K3AgSe2O8 (P-3m1)

This crystal was built from K3NaCr2O8 (P-3m1) by replacing Na by Ag, then replacing Cr by Se.

PBE: plane-wave DFT (VASP), gave the structure
HSEsol: hybrid DFT (VASP), at the PBE geometry
PET-OMat-S: machine-learned potential, relaxed for itself
r2SCAN: meta-GGA DFT (GPAW), at the PBE geometry

Computing times, on virtual CPUs of a shared server
Method | k-points | One run
PBE (VASP) | 5×5×3 | not given
r2SCAN (GPAW) | 5×5×3 | 8 min on 4 CPUs
HSEsol (VASP) | 3×3×2 | not given
PET-OMat-S | n/a | under 1 s on 1 CPU
One run is the wall time to compute the 14-atom cell from scratch, at fixed geometry with those k-points, plus any analysis of its bands, orbitals and charges, which differs between methods.

A machine-learned potential finds that this structure, once disturbed, distorts and gains at least 6 meV per atom.

The crystal is trigonal (P-3m1). Its primitive cell in fractional coordinates:
a, b, c = 6, 6, 7.748 Å; α, β, γ = 90°, 90°, 120°
O 0.3622 0.1811 0.7961
O 0.8189 0.1811 0.7961
O 0.8189 0.6378 0.7961
O 0.1811 0.8189 0.2039
O 0.6378 0.8189 0.2039
O 0.1811 0.3622 0.2039
O 0.3333 0.6667 0.4951
O 0.6667 0.3333 0.5049
Ag 0 0 0
K 0 0 0.5
K 0.6667 0.3333 0.1689
K 0.3333 0.6667 0.8311
Se 0.6667 0.3333 0.7187
Se 0.3333 0.6667 0.2813

Ag has 6 O at 2.46 Å; Se has 4 O at 1.66 to 1.69 Å.

At 0 K, PBE finds it unstable, with imaginary vibration at the zone centre (down to 39i cm⁻¹).

Band gap (eV): PBE gives 2.06, HSEsol gives 3.74, r2SCAN gives 2.56
Formation energy (eV/atom): PBE gives −1.160
Volume per atom (Å³): PBE gives 17.25, PET-OMat-S gives 17.28
Long-wavelength refractive index: PBE gives 1.74

In PBE the gap is indirect; the valence edge is mainly Ag d and O p.